Crystal record: CoMg3ZnO5 (Imm2)

This crystal was built from CoZn4O5 (Immm; itself made from ZnO by substitution) by replacing 75% of the Zn by Mg in an ordered pattern.

How was it computed?
VASP relaxed the cell in PBE, with PBE PAW potentials (O, Mg, Co, Zn), a 520 eV cutoff, Gaussian smearing of 0.1 eV. A copy was also relaxed with the machine-learned potential MACE-MPA-0.

Computing times, on virtual CPUs of a shared server
Method | k-points | One run
PBE (VASP) | 10×10×10 | 3.3 min on 8 CPUs
MACE-MPA-0 | n/a | under 1 s on 1 CPU
One run is the wall time to compute the 10-atom cell from scratch, at fixed geometry with those k-points, plus any analysis of its bands, orbitals and charges, which differs between methods.

The density of states is a broadened average over interpolated bands, and can be 20% or more from the value at the Fermi level itself. The orbitals' densities at the program's own Fermi level add up to more than the PBE density of states. Two such values in three are over 10% too low, and some by half. PBE often misses the gap of magnetic compounds like this one. The spins were started parallel, and another order may lie lower.

What does the calculation predict?
Property | Method and value
Formation energy (eV/atom) | PBE gives −2.010
Spin moment per atom (μB) | PBE gives 0.30
Volume per atom (Å³) | PBE gives 9.69, MACE-MPA-0 gives 9.90
Bulk modulus (GPa) | MACE-MPA-0 gives 151
Density of states within 0.4 eV of E_F (states/eV per atom) | PBE gives 0.30

It has no band gap in PBE, and the states at the Fermi level are mainly Co d.

What is known of its stability?
At 0 K, MACE-MPA-0 finds no imaginary vibration in a supercell of 80 atoms. Its PBE energy of mixing from CoZn4O5 and CoMg4O5 in the Immm structure is −5 meV/atom.

Where are the atoms?
The crystal is orthorhombic (Imm2). Its primitive cell in extended XYZ format, in Å:
10
Lattice="-3.0028 0 0 0 4.2646 0 1.5014 -2.1323 -7.5707" pbc="T T T"
O 0 2.132 -6.009
O -1.501 0 -4.599
O 0 2.132 -3.022
O -1.501 0 -1.502
O 0 2.132 -0.005
Co -1.501 2.132 -7.546
Mg 0 0 -6.089
Mg -1.501 2.132 -4.53
Mg -1.501 2.132 -1.5
Zn 0 0 -3.051